Relaxed structures: CoSi2

Films of CoSi2 with (111) faces were cut to different thicknesses. Each has the bulk's composition, and bare surfaces. The in-plane lattice was held at the bulk's, and all atoms relaxed.

The (111) surface of CoSi2 (Fm-3m), 12.4 Å film, relaxed in PBE (GPAW):
12
Lattice="3.7985 0 0 -1.8992 3.2896 0 0 0 23.8272" pbc="T T F"
Si 0 0 6.625
Co 1.899 1.097 7.287
Si 0 2.193 8.052
Si 1.899 1.097 9.599
Co 0 2.193 10.381
Si 0 0 11.116
Si 0 2.193 12.711
Co 0 0 13.446
Si 1.899 1.097 14.228
Si 0 0 15.775
Co 1.899 1.097 16.54
Si 0 2.193 17.202

The (111) surface of CoSi2 (Fm-3m), 15.5 Å film, relaxed in PBE (GPAW):
15
Lattice="3.7985 0 0 -1.8992 3.2896 0 0 0 26.9207" pbc="T T F"
Si 0 0 6.583
Co 1.899 1.097 7.25
Si 0 2.193 8.045
Si 1.899 1.097 9.567
Co 0 2.193 10.369
Si 0 0 11.13
Si 0 2.193 12.696
Co 0 0 13.46
Si 1.899 1.097 14.224
Si 0 0 15.791
Co 1.899 1.097 16.552
Si 0 2.193 17.354
Si 1.899 1.097 18.876
Co 0 2.193 19.67
Si 0 0 20.337

The (111) surface of CoSi2 (Fm-3m), 18.6 Å film, relaxed in PBE (GPAW):
18
Lattice="3.7985 0 0 -1.8992 3.2896 0 0 0 30.0142" pbc="T T F"
Si 0 0 6.574
Co 1.899 1.097 7.243
Si 0 2.193 8.031
Si 1.899 1.097 9.562
Co 0 2.193 10.358
Si 0 0 11.13
Si 0 2.193 12.684
Co 0 0 13.461
Si 1.899 1.097 14.224
Si 0 0 15.79
Co 1.899 1.097 16.553
Si 0 2.193 17.33
Si 1.899 1.097 18.885
Co 0 2.193 19.656
Si 0 0 20.453
Si 0 2.193 21.983
Co 0 0 22.771
Si 1.899 1.097 23.44
